Relaxed structures: WGeSi

In WGeSi, one W atom in 9 was replaced by V, Mo or Hf. All runs used one cell of 27 atoms, in which the atoms and the lattice relaxed.

V substituting for W in WGeSi (I4mm), 1 in 9, relaxed in PBE (GPAW):
{"group": "I4mm", "cell": {"a": 9.84, "c": 8.079}, "sites": [["Ge", "2a", 0, 0, 0.6705], ["Ge", "8c", 0.1643, 0.1643, 0.1637], ["Ge", "8d", 0, 0.333, 0.6656], ["Si", "2a", 0, 0, 0.3387], ["Si", "8c", 0.1661, 0.1661, 0.8389], ["Si", "8d", 0, 0.3329, 0.3375], ["V", "2a", 0, 0, 0.9967], ["W", "8c", 0.1667, 0.1667, 0.4965], ["W", "8d", 0, 0.334, 0.9962]]}

Mo substituting for W in WGeSi (I4mm), 1 in 9, relaxed in PBE (GPAW):
{"group": "I4mm", "cell": {"a": 9.858, "c": 8.084}, "sites": [["Ge", "2a", 0, 0, 0.6664], ["Ge", "8c", 0.1663, 0.1663, 0.1651], ["Ge", "8d", 0, 0.3333, 0.6654], ["Mo", "2a", 0, 0, 0.9964], ["Si", "2a", 0, 0, 0.339], ["Si", "8c", 0.1668, 0.1668, 0.8382], ["Si", "8d", 0, 0.3332, 0.3381], ["W", "8c", 0.1665, 0.1665, 0.4964], ["W", "8d", 0, 0.3332, 0.9963]]}

Hf substituting for W in WGeSi (I4mm), 1 in 9, relaxed in PBE (GPAW):
{"group": "I4mm", "cell": {"a": 9.909, "c": 8.151}, "sites": [["Ge", "2a", 0, 0, 0.6654], ["Ge", "8c", 0.1687, 0.1687, 0.1662], ["Ge", "8d", 0, 0.3329, 0.6653], ["Hf", "2a", 0, 0, 0.9979], ["Si", "2a", 0, 0, 0.3419], ["Si", "8c", 0.1707, 0.1707, 0.8363], ["Si", "8d", 0, 0.3327, 0.3383], ["W", "8c", 0.1673, 0.1673, 0.4966], ["W", "8d", 0, 0.3346, 0.996]]}
